Relaxed structures: CdSn2I6

In CdSn2I6, a fraction x of the I atoms was replaced by Br. Every composition used one cell of 9 atoms with 6 of these sites, and the atoms and the lattice relaxed.

CdSn2I6 (C2/m), relaxed in SCAN+rVV10 (VASP):
{"group": "C2/m", "cell": {"a": 16.116, "b": 4.381, "c": 10.387, "beta": 103.69}, "sites": [["Cd", "2a", 0, 0, 0], ["I", "4i", 0.0162, 0, 0.2929], ["I", "4i", 0.1336, 0.5, 0.0248], ["I", "4i", 0.1932, 0.5, 0.6545], ["Sn", "4i", 0.1641, 0.5, 0.3323]]}

CdSn2I6 (C2/m), relaxed in LDA (CP2K):
{"group": "C2/m", "cell": {"a": 15.613, "b": 4.326, "c": 10.147, "beta": 103.21}, "sites": [["Cd", "2a", 0, 0, 0], ["I", "4i", 0.0177, 0, 0.2992], ["I", "4i", 0.1351, 0.5, 0.0179], ["I", "4i", 0.1865, 0.5, 0.6486], ["Sn", "4i", 0.1659, 0.5, 0.3326]]}

CdSn2I4Br2 (C2/m), relaxed in r2SCAN+rVV10 (our DFT code):
{"group": "C2/m", "cell": {"a": 15.239, "b": 4.327, "c": 10.518, "beta": 105.44}, "sites": [["Br", "4i", 0.0269, 0, 0.2753], ["Cd", "2a", 0, 0, 0], ["I", "4i", 0.1392, 0.5, 0.0191], ["I", "4i", 0.1754, 0.5, 0.6353], ["Sn", "4i", 0.1678, 0.5, 0.3271]]}

CdSn2I3Br3 (Cm), relaxed in r2SCAN+rVV10 (our DFT code):
{"group": "Cm", "cell": {"a": 15.287, "b": 4.303, "c": 10.03, "beta": 102.64}, "sites": [["Br", "2a", 0.1247, 0.5, 0.0265], ["Br", "2a", 0.1974, 0.5, 0.6375], ["Br", "2a", 0.3094, 0, 0.3525], ["Cd", "2a", 0.4973, 0.5, 0.003], ["I", "2a", 0.0176, 0, 0.3038], ["I", "2a", 0.3555, 0, 0.9787], ["I", "2a", 0.4918, 0.5, 0.7075], ["Sn", "2a", 0.1716, 0.5, 0.3277], ["Sn", "2a", 0.3348, 0, 0.663]]}

CdSn2I3Br3 (Cm), relaxed in LDA (CP2K):
{"group": "Cm", "cell": {"a": 14.843, "b": 4.242, "c": 9.829, "beta": 101.63}, "sites": [["Br", "2a", 0.1257, 0.5, 0.0226], ["Br", "2a", 0.1942, 0.5, 0.6361], ["Br", "2a", 0.3139, 0, 0.3539], ["Cd", "2a", 0.4957, 0.5, 0.0031], ["I", "2a", 0.0165, 0, 0.3081], ["I", "2a", 0.3525, 0, 0.9819], ["I", "2a", 0.494, 0.5, 0.7038], ["Sn", "2a", 0.1717, 0.5, 0.3277], ["Sn", "2a", 0.336, 0, 0.6628]]}

CdSn2Br6 (C2/m), relaxed in r2SCAN+rVV10 (our DFT code):
{"group": "C2/m", "cell": {"a": 14.708, "b": 4.163, "c": 8.846, "beta": 91.94}, "sites": [["Br", "4i", 0.0359, 0, 0.3022], ["Br", "4i", 0.1258, 0.5, 0.9489], ["Br", "4i", 0.2474, 0, 0.6784], ["Cd", "2a", 0, 0, 0], ["Sn", "4i", 0.1188, 0.5, 0.6279]]}

CdSn2Br6 (C2/m), relaxed in SCAN+rVV10 (VASP):
{"group": "C2/m", "cell": {"a": 14.774, "b": 4.151, "c": 8.849, "beta": 91.98}, "sites": [["Br", "4i", 0.0362, 0, 0.3035], ["Br", "4i", 0.1251, 0.5, 0.9493], ["Br", "4i", 0.247, 0, 0.679], ["Cd", "2a", 0, 0, 0], ["Sn", "4i", 0.1182, 0.5, 0.627]]}

CdSn2Br6 (C2/m), relaxed in LDA (CP2K):
{"group": "C2/m", "cell": {"a": 14.281, "b": 4.096, "c": 8.672, "beta": 92.02}, "sites": [["Br", "4i", 0.0371, 0, 0.3103], ["Br", "4i", 0.1274, 0.5, 0.9482], ["Br", "4i", 0.2471, 0.5, 0.3193], ["Cd", "2a", 0, 0, 0], ["Sn", "4i", 0.1199, 0.5, 0.616]]}
